Relaxed structures: Hf3Co2Pt2Si5

In Hf3Co2Pt2Si5, every Pt atom was replaced by Ti, V or Zr. Each began in the structure of Hf3Co2Pt2Si5, and the atoms and the lattice relaxed within its symmetry.

Hf3Co2Ti2Si5 (Pmm2), unstable to distortion according to a learned potential, relaxed in PBEsol (VASP):
{"group": "Pmm2", "cell": {"a": 3.848, "b": 8.037, "c": 6.537}, "sites": [["Co", "1a", 0, 0, 0.0055], ["Co", "1b", 0, 0.5, 0.0277], ["Hf", "1c", 0.5, 0, 0.2587], ["Hf", "2g", 0, 0.2513, 0.7897], ["Si", "1c", 0.5, 0, 0.7681], ["Si", "1d", 0.5, 0.5, 0.1701], ["Si", "1d", 0.5, 0.5, 0.7989], ["Si", "2g", 0, 0.2436, 0.2204], ["Ti", "2h", 0.5, 0.3157, 0.4754]]}

Hf3Co2V2Si5 (Pmm2), spin-polarized, unstable to distortion according to a learned potential, relaxed in PBEsol (VASP):
{"group": "Pmm2", "cell": {"a": 4.001, "b": 7.988, "c": 6.014}, "sites": [["Co", "1a", 0, 0, 0.0065], ["Co", "1b", 0, 0.5, 0.0307], ["Hf", "1c", 0.5, 0, 0.2805], ["Hf", "2g", 0, 0.2468, 0.7623], ["Si", "1c", 0.5, 0, 0.7693], ["Si", "1d", 0.5, 0.5, 0.1684], ["Si", "1d", 0.5, 0.5, 0.7848], ["Si", "2g", 0, 0.2346, 0.25], ["V", "2h", 0.5, 0.3122, 0.4676]]}

Hf3Co2Zr2Si5 (Pmm2), unstable to distortion according to a learned potential, relaxed in PBEsol (VASP):
{"group": "Pmm2", "cell": {"a": 3.847, "b": 7.925, "c": 7.138}, "sites": [["Co", "1a", 0, 0, 0.9915], ["Co", "1b", 0, 0.5, 0.0285], ["Hf", "1c", 0.5, 0, 0.1928], ["Hf", "2g", 0, 0.2564, 0.8095], ["Si", "1c", 0.5, 0, 0.7753], ["Si", "1d", 0.5, 0.5, 0.1846], ["Si", "1d", 0.5, 0.5, 0.8148], ["Si", "2g", 0, 0.2484, 0.209], ["Zr", "2h", 0.5, 0.2825, 0.4876]]}

Hf3Co2Zr2Si5 (Pmm2), held on the lattice of Hf3Co2Pt2Si5, spin-polarized, relaxed in r2SCAN (VASP):
{"group": "Pmm2", "cell": {"a": 4.063, "b": 8.151, "c": 5.964}, "sites": [["Co", "1a", 0, 0, 0.7027], ["Co", "1b", 0, 0.5, 0.3296], ["Hf", "1c", 0.5, 0, 0.0424], ["Hf", "2g", 0, 0.3058, 0.9455], ["Si", "1c", 0.5, 0, 0.5637], ["Si", "1d", 0.5, 0.5, 0.1369], ["Si", "1d", 0.5, 0.5, 0.7745], ["Si", "2g", 0, 0.1374, 0.3226], ["Zr", "2h", 0.5, 0.2991, 0.4571]]}

Hf3Co2Zr2Si5 (Pmm2), held on the lattice of Hf3Co2Pt2Si5, spin-polarized, relaxed in PBEsol (VASP):
{"group": "Pmm2", "cell": {"a": 4.051, "b": 8.111, "c": 5.944}, "sites": [["Co", "1a", 0, 0, 0.6967], ["Co", "1b", 0, 0.5, 0.3409], ["Hf", "1c", 0.5, 0, 0.0365], ["Hf", "2g", 0, 0.3055, 0.9412], ["Si", "1c", 0.5, 0, 0.5522], ["Si", "1d", 0.5, 0.5, 0.1433], ["Si", "1d", 0.5, 0.5, 0.7814], ["Si", "2g", 0, 0.14, 0.3194], ["Zr", "2h", 0.5, 0.3007, 0.4638]]}
